Relaxed structures: CoPd3Ni3

Films of CoPd3Ni3 with (11-20) faces were cut to different thicknesses. Each has the bulk's composition, and bare surfaces. The in-plane lattice was held at the bulk's, and all atoms relaxed.

CoPd3Ni3 (R3m), spin-polarized, relaxed in PBEsol:
{"group": "R3m", "cell": {"a": 2.618, "c": 43.888}, "sites": [["Co", "3a", 0, 0, 0.1435], ["Ni", "3a", 0, 0, 0.2837], ["Ni", "3a", 0, 0, 0.4336], ["Ni", "3a", 0, 0, 0.8536], ["Pd", "3a", 0, 0, 0.5689], ["Pd", "3a", 0, 0, 0.7185], ["Pd", "3a", 0, 0, 0.9982]]}

The (11-20) surface of CoPd3Ni3 (R3m), 3.9 Å film, spin-polarized, relaxed in PBEsol:
21
Lattice="14.7071 0 0 -0.4659 4.5098 0 0 0 15.6176" pbc="T T F"
Pd -0.108 2.221 6.454
Pd 12.05 3.606 6.45
Pd 3.84 4.15 6.469
Ni 10.297 0.391 6.686
Ni 2.047 0.908 6.684
Co 8.218 1.619 6.731
Ni 6.15 2.884 6.683
Ni 6.325 0.623 7.809
Pd 12.368 1.367 7.809
Pd 4.097 1.902 7.809
Ni 10.094 2.634 7.809
Ni 1.841 3.181 7.809
Co 7.986 3.891 7.809
Pd -0.46 4.452 7.809
Ni 10.297 0.391 8.932
Ni 2.047 0.908 8.934
Co 8.218 1.619 8.886
Ni 6.15 2.884 8.935
Pd 3.84 4.15 9.148
Pd -0.108 2.221 9.164
Pd 12.05 3.606 9.167

The (11-20) surface of CoPd3Ni3 (R3m), 3.9 Å film, spin-polarized, relaxed in r2SCAN:
21
Lattice="14.7743 -0.0086 0 -0.4707 4.556 0 0 0 15.6176" pbc="T T F"
Pd -0.081 2.223 6.444
Pd 12.088 3.636 6.44
Pd 3.84 4.218 6.456
Ni 10.348 0.378 6.682
Ni 2.052 0.914 6.666
Co 8.259 1.627 6.734
Ni 6.178 2.907 6.681
Ni 6.341 0.647 7.809
Pd 12.419 1.375 7.809
Pd 4.106 1.944 7.809
Ni 10.143 2.642 7.809
Ni 1.853 3.221 7.809
Co 8.013 3.932 7.809
Pd -0.45 4.472 7.809
Ni 10.348 0.378 8.936
Co 8.259 1.627 8.884
Ni 6.178 2.907 8.937
Ni 2.052 0.914 8.951
Pd -0.081 2.223 9.173
Pd 12.088 3.636 9.178
Pd 3.84 4.218 9.162

The (11-20) surface of CoPd3Ni3 (R3m), 5.2 Å film, spin-polarized, relaxed in PBEsol:
28
Lattice="14.7071 0 0 -0.4659 4.5098 0 0 0 16.9264" pbc="T T F"
Pd -0.113 2.201 6.395
Pd 12.056 3.636 6.394
Pd 3.841 4.132 6.423
Ni 10.285 0.419 6.799
Ni 2.055 0.91 6.764
Ni 6.148 2.847 6.81
Co 8.226 1.636 6.856
Ni 6.323 0.588 7.729
Pd 12.363 1.394 7.747
Ni 10.119 2.682 7.747
Pd -0.429 4.437 7.745
Pd 4.077 1.882 7.773
Ni 1.814 3.168 7.765
Co 7.984 3.891 7.802
Co 8.217 1.636 9.124
Ni 10.352 0.427 9.179
Ni 2.047 0.913 9.161
Pd -0.196 2.182 9.181
Ni 6.09 2.843 9.198
Pd 12.13 3.649 9.18
Pd 3.844 4.137 9.153
Ni 6.381 0.592 10.116
Ni 10.052 2.674 10.127
Co 7.993 3.891 10.07
Ni 1.822 3.165 10.162
Pd 12.289 1.381 10.533
Pd 4.074 1.877 10.503
Pd -0.346 4.456 10.532

The (11-20) surface of CoPd3Ni3 (R3m), 5.2 Å film, spin-polarized, relaxed in r2SCAN:
28
Lattice="14.7743 -0.0086 0 -0.4707 4.556 0 0 0 16.9264" pbc="T T F"
Pd -0.086 2.243 6.357
Pd 12.093 3.705 6.367
Pd 3.84 4.132 6.396
Ni 2.062 0.907 6.616
Ni 10.349 0.454 6.813
Ni 6.138 2.856 6.815
Co 8.247 1.647 6.9
Ni 6.33 0.566 7.729
Pd 12.443 1.449 7.739
Pd -0.391 4.52 7.732
Pd 4.057 1.839 7.764
Ni 10.199 2.704 7.756
Ni 1.812 3.191 7.754
Co 8.024 3.906 7.767
Ni 10.434 0.426 9.171
Ni 2.047 0.913 9.172
Co 8.259 1.628 9.16
Pd -0.156 2.242 9.194
Ni 6.095 2.844 9.198
Pd 12.208 3.727 9.188
Pd 3.822 4.117 9.162
Co 8.012 3.925 10.027
Ni 6.373 0.578 10.111
Ni 10.113 2.732 10.113
Ni 1.827 3.185 10.31
Pd 4.075 1.854 10.53
Pd 12.328 1.427 10.56
Pd -0.321 4.521 10.57

The (11-20) surface of CoPd3Ni3 (R3m), 6.5 Å film, spin-polarized, relaxed in PBEsol:
35
Lattice="14.7071 0 0 -0.4659 4.5098 0 0 0 18.2352" pbc="T T F"
Pd -0.104 2.222 6.398
Pd 12.013 3.582 6.411
Pd 3.874 4.172 6.44
Ni 10.262 0.361 6.786
Ni 2.066 0.933 6.755
Co 8.216 1.62 6.843
Ni 6.173 2.894 6.789
Pd 12.364 1.344 7.704
Pd 4.09 1.916 7.733
Pd -0.442 4.459 7.695
Ni 6.338 0.629 7.83
Ni 10.086 2.615 7.828
Ni 1.832 3.195 7.775
Co 7.987 3.886 7.895
Ni 10.337 0.389 9.118
Ni 2.033 0.906 9.118
Co 8.215 1.619 9.118
Pd -0.137 2.228 9.118
Ni 6.112 2.883 9.118
Pd 12.103 3.588 9.118
Pd 3.816 4.162 9.118
Co 7.987 3.886 10.341
Ni 6.338 0.629 10.405
Ni 10.086 2.615 10.408
Pd 12.364 1.344 10.531
Pd 4.09 1.916 10.502
Ni 1.832 3.195 10.46
Pd -0.442 4.459 10.54
Ni 10.262 0.361 11.449
Co 8.216 1.62 11.393
Ni 6.173 2.894 11.446
Ni 2.066 0.933 11.48
Pd -0.104 2.222 11.838
Pd 12.013 3.582 11.824
Pd 3.874 4.172 11.795

The (11-20) surface of CoPd3Ni3 (R3m), 6.5 Å film, spin-polarized, relaxed in r2SCAN:
35
Lattice="14.7743 -0.0086 0 -0.4707 4.556 0 0 0 18.2352" pbc="T T F"
Pd -0.074 2.261 6.365
Pd 12.042 3.648 6.392
Pd 3.877 4.178 6.416
Ni 2.082 0.931 6.616
Ni 10.296 0.404 6.79
Ni 6.189 2.881 6.782
Co 8.249 1.641 6.852
Pd 12.415 1.39 7.69
Pd 4.087 1.892 7.721
Pd -0.412 4.53 7.671
Ni 6.364 0.608 7.821
Ni 10.14 2.654 7.83
Ni 1.836 3.223 7.756
Co 8.022 3.893 7.891
Ni 10.377 0.381 9.118
Ni 2.033 0.915 9.118
Co 8.26 1.618 9.118
Pd -0.122 2.274 9.118
Ni 6.134 2.872 9.118
Pd 12.172 3.66 9.118
Pd 3.827 4.164 9.118
Co 8.022 3.893 10.344
Ni 6.364 0.608 10.414
Ni 10.14 2.654 10.405
Pd 12.415 1.39 10.545
Pd 4.087 1.892 10.514
Ni 1.836 3.223 10.479
Pd -0.412 4.53 10.565
Ni 10.296 0.404 11.445
Co 8.249 1.641 11.383
Ni 6.189 2.881 11.453
Ni 2.082 0.931 11.619
Pd 12.042 3.648 11.844
Pd 3.877 4.178 11.819
Pd -0.074 2.261 11.87
